Relaxed structures: Li2ZnGe

Films of Li2ZnGe with (110) faces were cut to different thicknesses. Each has the bulk's composition, and bare surfaces. The in-plane lattice was held at the bulk's, and all atoms relaxed.

The (110) surface of Li2ZnGe (F-43m), 4.3 Å film, relaxed in PBEsol (GPAW):
8
Lattice="6.0949 0 0 0 4.3098 0 0 0 15.1549" pbc="T T F"
Li 3.268 2.155 6.249
Li 1.3 0 6.301
Ge 5.956 2.155 6.609
Zn 4.714 0 6.851
Zn 1.667 2.155 8.304
Ge 2.908 0 8.546
Li 0.22 0 8.906
Li 4.347 2.155 8.854

The (110) surface of Li2ZnGe (F-43m), 6.5 Å film, relaxed in PBEsol (GPAW):
12
Lattice="6.0949 0 0 0 4.3098 0 0 0 17.3098" pbc="T T F"
Li 1.283 0 6.012
Ge 6.038 2.155 6.448
Li 3.101 2.155 6.463
Zn 4.726 0 6.695
Li 0.243 0 8.655
Ge 2.966 0 8.655
Zn 1.477 2.155 8.655
Li 4.635 2.155 8.655
Zn 4.726 0 10.615
Li 3.101 2.155 10.847
Ge 6.038 2.155 10.862
Li 1.283 0 11.298

The (110) surface of Li2ZnGe (F-43m), 8.6 Å film, relaxed in PBEsol (GPAW):
16
Lattice="6.0949 0 0 0 4.3098 0 0 0 19.4647" pbc="T T F"
Li 1.254 0 5.895
Li 3.054 2.155 6.539
Ge 6.075 2.155 6.519
Zn 4.731 0 6.648
Ge 2.977 0 8.515
Li 0.161 0 8.614
Zn 1.511 2.155 8.737
Li 4.617 2.155 8.699
Zn 4.559 0 10.728
Li 1.569 0 10.766
Li 3.208 2.155 10.851
Ge 6.024 2.155 10.95
Zn 1.683 2.155 12.817
Li 0.006 0 12.926
Ge 3.027 0 12.946
Li 4.302 2.155 13.57

The (110) surface of Li2ZnGe (F-43m), 10.8 Å film, relaxed in PBEsol (GPAW):
20
Lattice="6.0949 0 0 0 4.3098 0 0 0 21.6196" pbc="T T F"
Li 1.115 0 5.599
Li 3.01 2.155 6.476
Ge 6.09 2.155 6.463
Zn 4.725 0 6.647
Ge 3.007 0 8.545
Li 0.184 0 8.607
Li 4.63 2.155 8.648
Zn 1.518 2.155 8.66
Li 1.587 0 10.81
Zn 4.628 0 10.81
Ge 0.036 2.155 10.81
Li 3.095 2.155 10.81
Li 0.184 0 13.013
Zn 1.518 2.155 12.96
Li 4.63 2.155 12.972
Ge 3.007 0 13.074
Zn 4.725 0 14.972
Li 3.01 2.155 15.143
Ge 6.09 2.155 15.156
Li 1.115 0 16.02
